Relaxed structures: PdReS2Se2

In PdReS2Se2, every Pd atom was replaced by Cu, Ge or Pb. Each began in the structure of PdReS2Se2, and the atoms and the lattice relaxed within its symmetry.

PdReS2Se2 (P3m1), spin-polarized, unstable to distortion according to a learned potential, relaxed in rev-vdW-DF2 (VASP):
{"group": "P3m1", "cell": {"a": 3.496, "c": 11.216}, "sites": [["Pd", "1c", "2/3", "1/3", 0.6368], ["Re", "1a", 0, 0, 0.11], ["S", "1a", 0, 0, 0.7517], ["S", "1b", "1/3", "2/3", 0.9931], ["Se", "1b", "1/3", "2/3", 0.5074], ["Se", "1c", "2/3", "1/3", 0.2511]]}

GeReS2Se2 (P3m1), held on the lattice of PdReS2Se2, spin-polarized, relaxed in rev-vdW-DF2 (VASP):
{"group": "P3m1", "cell": {"a": 3.496, "c": 11.216}, "sites": [["Ge", "1c", "2/3", "1/3", 0.6325], ["Re", "1a", 0, 0, 0.1151], ["S", "1a", 0, 0, 0.7545], ["S", "1b", "1/3", "2/3", 0.9988], ["Se", "1b", "1/3", "2/3", 0.4942], ["Se", "1c", "2/3", "1/3", 0.2549]]}
